Relaxed structures: Hf2ZrTiO8

Hydrostatic pressure was applied to Hf2ZrTiO8. The atoms and the lattice relaxed at each pressure.

Hf2ZrTiO8 (Pmm2), at 5 GPa, relaxed in PBE (VASP):
{"group": "Pmm2", "cell": {"a": 3.531, "b": 3.533, "c": 10.325}, "sites": [["Hf", "1a", 0, 0, 0.5035], ["Hf", "1d", 0.5, 0.5, 0.2508], ["O", "1b", 0, 0.5, 0.0973], ["O", "1b", 0, 0.5, 0.3498], ["O", "1b", 0, 0.5, 0.6004], ["O", "1b", 0, 0.5, 0.8371], ["O", "1c", 0.5, 0, 0.1521], ["O", "1c", 0.5, 0, 0.4047], ["O", "1c", 0.5, 0, 0.6609], ["O", "1c", 0.5, 0, 0.8978], ["Ti", "1d", 0.5, 0.5, 0.7491], ["Zr", "1a", 0, 0, 0.9965]]}

Hf2ZrTiO8 (Pmm2), at 10 GPa, relaxed in PBE (VASP):
{"group": "Pmm2", "cell": {"a": 3.51, "b": 3.511, "c": 10.199}, "sites": [["Hf", "1a", 0, 0, 0.5038], ["Hf", "1d", 0.5, 0.5, 0.2508], ["O", "1b", 0, 0.5, 0.0996], ["O", "1b", 0, 0.5, 0.3523], ["O", "1b", 0, 0.5, 0.6031], ["O", "1b", 0, 0.5, 0.8395], ["O", "1c", 0.5, 0, 0.1496], ["O", "1c", 0.5, 0, 0.4024], ["O", "1c", 0.5, 0, 0.6585], ["O", "1c", 0.5, 0, 0.8951], ["Ti", "1d", 0.5, 0.5, 0.7491], ["Zr", "1a", 0, 0, 0.9963]]}

Hf2ZrTiO8 (Pmm2), at 15 GPa, relaxed in PBE (VASP):
{"group": "Pmm2", "cell": {"a": 3.49, "b": 3.492, "c": 10.095}, "sites": [["Hf", "1a", 0, 0, 0.5039], ["Hf", "1d", 0.5, 0.5, 0.2508], ["O", "1b", 0, 0.5, 0.1015], ["O", "1b", 0, 0.5, 0.3544], ["O", "1b", 0, 0.5, 0.6054], ["O", "1b", 0, 0.5, 0.8417], ["O", "1c", 0.5, 0, 0.1474], ["O", "1c", 0.5, 0, 0.4004], ["O", "1c", 0.5, 0, 0.6564], ["O", "1c", 0.5, 0, 0.8928], ["Ti", "1d", 0.5, 0.5, 0.7492], ["Zr", "1a", 0, 0, 0.9961]]}
